Relaxed structures: PtAuGa2

One point defect at a time was put into PtAuGa2: Ga vacancy; Pt vacancy; H interstitial. The perfect cell has 36 atoms. Its lattice was held, and the atoms relaxed.

A neutral Ga vacancy in PtAuGa2 (P-3m1), 36-atom cell, relaxed in r2SCAN:
{"group": "R3m", "cell": {"a": 11.737, "c": 16.192}, "sites": [["Au", "9b", 0.2174, 0.1087, 0.2784], ["Au", "9b", 0.2208, 0.1104, 0.9457], ["Au", "9b", 0.2213, 0.4426, 0.2779], ["Ga", "3a", 0, 0, 0.3727], ["Ga", "3a", 0, 0, 0.7016], ["Ga", "9b", 0.1089, 0.2178, 0.1834], ["Ga", "9b", 0.109, 0.5545, 0.5209], ["Ga", "9b", 0.1099, 0.555, 0.1851], ["Ga", "18c", 0.0001, 0.3317, 0.0355], ["Pt", "9b", 0.221, 0.1105, 0.7781], ["Pt", "9b", 0.221, 0.442, 0.7778], ["Pt", "9b", 0.2214, 0.4427, 0.1119]]}

A neutral Ga vacancy in PtAuGa2 (P-3m1), 36-atom cell, relaxed in PBEsol:
{"group": "R3m", "cell": {"a": 11.685, "c": 16.107}, "sites": [["Au", "9b", 0.2175, 0.1088, 0.9451], ["Au", "9b", 0.2178, 0.1089, 0.6122], ["Au", "9b", 0.2213, 0.4426, 0.9445], ["Ga", "3a", 0, 0, 0.0391], ["Ga", "3a", 0, 0, 0.3673], ["Ga", "9b", 0.1074, 0.5537, 0.1871], ["Ga", "9b", 0.1092, 0.5546, 0.8531], ["Ga", "9b", 0.1094, 0.2188, 0.8518], ["Ga", "18c", 0.0025, 0.3355, 0.3682], ["Pt", "9b", 0.221, 0.1105, 0.4446], ["Pt", "9b", 0.2213, 0.4426, 0.7785], ["Pt", "9b", 0.2214, 0.1107, 0.7774]]}

A neutral Pt vacancy in PtAuGa2 (P-3m1), 36-atom cell, relaxed in r2SCAN:
{"group": "R-3m", "cell": {"a": 11.737, "c": 16.192}, "sites": [["Au", "3b", 0, 0, 0.5], ["Au", "6c", 0, 0, 0.1629], ["Au", "18g", 0, 0.3301, 0.5], ["Ga", "18h", 0.1054, 0.2108, 0.9224], ["Ga", "18h", 0.1085, 0.5543, 0.9286], ["Ga", "18h", 0.1108, 0.2215, 0.5927], ["Pt", "6c", 0, 0, 0.3331], ["Pt", "18f", 0, 0.3238, 0]]}

A neutral Pt vacancy in PtAuGa2 (P-3m1), 36-atom cell, relaxed in PBEsol:
{"group": "R-3m", "cell": {"a": 11.685, "c": 16.107}, "sites": [["Au", "3b", 0, 0, 0.5], ["Au", "6c", 0, 0, 0.1637], ["Au", "18g", 0, 0.3313, 0.5], ["Ga", "18h", 0.105, 0.21, 0.9227], ["Ga", "18h", 0.1086, 0.5543, 0.9275], ["Ga", "18h", 0.1109, 0.2218, 0.5916], ["Pt", "6c", 0, 0, 0.3333], ["Pt", "18f", 0, 0.3245, 0]]}

A neutral H interstitial in PtAuGa2 (P-3m1), 36-atom cell, relaxed in r2SCAN:
{"group": "C2/m", "cell": {"a": 12.746, "b": 11.737, "c": 8.663, "beta": 96.42}, "sites": [["Au", "2d", 0, 0.5, 0.5], ["Au", "4h", 0, 0.1676, 0.5], ["Au", "4i", 0.1604, 0, 0.8247], ["Au", "8j", 0.1682, 0.3306, 0.8338], ["Ga", "4i", 0.0377, 0, 0.2991], ["Ga", "4i", 0.1516, 0.5, 0.0313], ["Ga", "4i", 0.2023, 0.5, 0.6332], ["Ga", "8j", 0.0352, 0.3341, 0.2983], ["Ga", "8j", 0.1262, 0.1695, 0.0352], ["Ga", "8j", 0.2022, 0.1671, 0.6299], ["H", "2b", 0, 0.5, 0], ["Pt", "2a", 0, 0, 0], ["Pt", "4g", 0, 0.3413, 0], ["Pt", "4i", 0.1676, 0.5, 0.3344], ["Pt", "8j", 0.1662, 0.1671, 0.3328]]}

A neutral H interstitial in PtAuGa2 (P-3m1), 36-atom cell, relaxed in PBEsol:
{"group": "C2/m", "cell": {"a": 12.681, "b": 11.685, "c": 8.622, "beta": 96.37}, "sites": [["Au", "2d", 0, 0.5, 0.5], ["Au", "4h", 0, 0.1674, 0.5], ["Au", "4i", 0.1599, 0, 0.824], ["Au", "8j", 0.1679, 0.3305, 0.8335], ["Ga", "4i", 0.0376, 0, 0.2999], ["Ga", "4i", 0.1527, 0.5, 0.0311], ["Ga", "4i", 0.2017, 0.5, 0.6337], ["Ga", "8j", 0.0345, 0.3341, 0.2988], ["Ga", "8j", 0.1273, 0.1693, 0.0344], ["Ga", "8j", 0.2015, 0.167, 0.6303], ["H", "2b", 0, 0.5, 0], ["Pt", "2a", 0, 0, 0], ["Pt", "4g", 0, 0.3417, 0], ["Pt", "4i", 0.1675, 0.5, 0.3341], ["Pt", "8j", 0.1663, 0.1673, 0.3328]]}
